Relaxed structures: Mg2In3

One point defect at a time was put into Mg2In3: In-on-Mg antisite; In vacancy (next to 6 In and 6 Mg); In vacancy (next to 9 In and 3 Mg). The perfect cell has 35 atoms. Its lattice was held, and the atoms relaxed.

Mg2In3 (R-3m), relaxed in r2SCAN:
{"group": "R-3m", "cell": {"a": 3.453, "c": 34.783}, "sites": [["In", "3a", 0, 0, 0], ["In", "6c", 0, 0, 0.2007], ["Mg", "6c", 0, 0, 0.3991]]}

Mg2In3 (R-3m), relaxed in PBEsol (doubtful: it relaxed to a cell whose proportions differ from the given one's by over 8%):
{"group": "R-3m", "cell": {"a": 3.33, "c": 36.617}, "sites": [["In", "3a", 0, 0, 0], ["In", "6c", 0, 0, 0.2013], ["Mg", "6c", 0, 0, 0.3987]]}

A neutral In-on-Mg antisite in Mg2In3 (R-3m), 35-atom cell, relaxed in r2SCAN:
{"group": "R3", "cell": {"a": 9.136, "c": 34.783}, "sites": [["In", "3a", 0, 0, 0.2282], ["In", "3a", 0, 0, 0.4284], ["In", "3a", 0, 0, 0.6287], ["In", "3a", 0, 0, 0.8279], ["In", "9b", 0.0429, 0.8064, 0.0954], ["In", "9b", 0.0504, 0.7998, 0.8951], ["In", "9b", 0.0594, 0.818, 0.2967], ["In", "9b", 0.1373, 0.43, 0.2277], ["In", "9b", 0.1378, 0.4217, 0.4279], ["In", "9b", 0.1476, 0.4329, 0.6292], ["Mg", "3a", 0, 0, 0.0298], ["Mg", "9b", 0.0439, 0.8087, 0.4943], ["Mg", "9b", 0.0484, 0.8121, 0.696], ["Mg", "9b", 0.143, 0.4309, 0.8278], ["Mg", "9b", 0.1484, 0.425, 0.0291]]}

A neutral In-on-Mg antisite in Mg2In3 (R-3m), 35-atom cell, relaxed in PBEsol (doubtful: it relaxed to a cell whose proportions differ from the given one's by over 8%):
{"group": "R3", "cell": {"a": 8.81, "c": 36.617}, "sites": [["In", "3a", 0, 0, 0.1426], ["In", "3a", 0, 0, 0.3442], ["In", "3a", 0, 0, 0.7444], ["In", "3a", 0, 0, 0.9424], ["In", "9b", 0.0454, 0.2385, 0.011], ["In", "9b", 0.0469, 0.2362, 0.6078], ["In", "9b", 0.0485, 0.2424, 0.8107], ["In", "9b", 0.1388, 0.7139, 0.343], ["In", "9b", 0.141, 0.7116, 0.1426], ["In", "9b", 0.1467, 0.7187, 0.9413], ["Mg", "3a", 0, 0, 0.5411], ["Mg", "9b", 0.0485, 0.2391, 0.4107], ["Mg", "9b", 0.0522, 0.239, 0.2086], ["Mg", "9b", 0.1415, 0.7137, 0.744], ["Mg", "9b", 0.143, 0.7139, 0.542]]}

A neutral In vacancy (next to 6 In and 6 Mg) in Mg2In3 (R-3m), 35-atom cell, relaxed in r2SCAN:
{"group": "R-3", "cell": {"a": 9.136, "c": 34.783}, "sites": [["In", "6c", 0, 0, 0.2006], ["In", "18f", 0.0409, 0.8044, 0.4654], ["In", "18f", 0.0462, 0.8079, 0.8678], ["In", "18f", 0.0502, 0.8099, 0.6669], ["Mg", "6c", 0, 0, 0.3988], ["Mg", "18f", 0.0462, 0.8153, 0.064], ["Mg", "18f", 0.0478, 0.8076, 0.2676]]}

A neutral In vacancy (next to 6 In and 6 Mg) in Mg2In3 (R-3m), 35-atom cell, relaxed in PBEsol (doubtful: it relaxed to a cell whose proportions differ from the given one's by over 8%):
{"group": "R-3", "cell": {"a": 8.81, "c": 36.617}, "sites": [["In", "6c", 0, 0, 0.2013], ["In", "18f", 0.0441, 0.2376, 0.4651], ["In", "18f", 0.0475, 0.2384, 0.868], ["In", "18f", 0.0511, 0.2438, 0.6668], ["Mg", "6c", 0, 0, 0.3986], ["Mg", "18f", 0.0462, 0.2314, 0.0646], ["Mg", "18f", 0.0476, 0.2386, 0.2678]]}

A neutral In vacancy (next to 9 In and 3 Mg) in Mg2In3 (R-3m), 35-atom cell, relaxed in r2SCAN:
{"group": "R3", "cell": {"a": 9.136, "c": 34.783}, "sites": [["In", "3a", 0, 0, 0.7999], ["In", "3a", 0, 0, 0.9999], ["In", "9b", 0.0403, 0.806, 0.6663], ["In", "9b", 0.0533, 0.8132, 0.4661], ["In", "9b", 0.0538, 0.8094, 0.8671], ["In", "9b", 0.1399, 0.4258, 0.9998], ["In", "9b", 0.1404, 0.4192, 0.2001], ["In", "9b", 0.1568, 0.4456, 0.8012], ["Mg", "3a", 0, 0, 0.3989], ["Mg", "3a", 0, 0, 0.5994], ["Mg", "9b", 0.0459, 0.813, 0.2667], ["Mg", "9b", 0.047, 0.8067, 0.0659], ["Mg", "9b", 0.1351, 0.4309, 0.4], ["Mg", "9b", 0.1444, 0.4268, 0.6004]]}

A neutral In vacancy (next to 9 In and 3 Mg) in Mg2In3 (R-3m), 35-atom cell, relaxed in PBEsol (doubtful: it relaxed to a cell whose proportions differ from the given one's by over 8%):
{"group": "R3", "cell": {"a": 8.81, "c": 36.617}, "sites": [["In", "3a", 0, 0, 0.2006], ["In", "3a", 0, 0, 0], ["In", "9b", 0.0448, 0.2278, 0.8661], ["In", "9b", 0.048, 0.2398, 0.6667], ["In", "9b", 0.0556, 0.247, 0.4662], ["In", "9b", 0.1396, 0.7099, 0.0003], ["In", "9b", 0.1429, 0.7218, 0.7992], ["In", "9b", 0.1461, 0.7198, 0.201], ["Mg", "3a", 0, 0, 0.3998], ["Mg", "3a", 0, 0, 0.6013], ["Mg", "9b", 0.0416, 0.2365, 0.2673], ["Mg", "9b", 0.0501, 0.2394, 0.066], ["Mg", "9b", 0.142, 0.7145, 0.6008], ["Mg", "9b", 0.147, 0.7126, 0.3997]]}
